Computed properties of KBiNb2O6 (Pmm2)

This crystal was modelled from KScHf2O6 (Pmm2; itself made from BaTiO3 by substitution) by replacing Sc by Bi, then replacing Hf by Nb.

The geometry is from PBE (VASP, 520 eV cutoff) under symmetry constraints. Values from the machine-learned potential MACE-MPA-0 follow a separate relaxation.

Computing times, on virtual CPUs of a shared server
Method | k-points | Work | Runs | Total CPU time
PBE (VASP) | 8×4×8 | 5 cells of 10 atoms, relaxed | 34 | 1.8 h
r2SCAN (VASP) | 8×4×8 | 5 cells of 10 atoms, fixed geometry | 17 | 1.9 h
MACE-MPA-0 | n/a | 5 cells of 10 atoms, relaxed, some with phonons and elastic constants | 130 | 1.3 min
This crystal was computed as one of a series. A total includes any relaxation, mostly from another method's geometry, and further runs for band edges, spin states, other properties or references, whose cells and meshes can differ.

The density of states is a broadened average over interpolated bands, and can be 20% or more from the value at the Fermi level itself.

Formation energy (eV/atom): PBE gives −2.140, MACE-MPA-0 gives −2.218
Volume per atom (Å³): PBE gives 13.70, MACE-MPA-0 gives 13.90
Bulk modulus (GPa): MACE-MPA-0 gives 114
Density of states at E_F (states/eV per atom): PBE gives 0.36

It has no band gap in PBE, and the states at the Fermi level are mainly Nb d.

At 0 K, MACE-MPA-0 finds no imaginary vibration in a supercell of 40 atoms.

The crystal is orthorhombic (Pmm2). Its primitive cell in fractional coordinates:
a, b, c = 4.094, 8.313, 4.025 Å; α, β, γ = 90°, 90°, 90°
O 0.5 0.7509 0.9542
O 0 0 0.9736
O 0 0.7507 0.4417
O 0.5 0.2491 0.9542
O 0 0.5 0.9336
O 0 0.2493 0.4417
K 0.5 0.5 0.4371
Bi 0.5 0 0.2766
Nb 0 0.7374 0.9336
Nb 0 0.2626 0.9336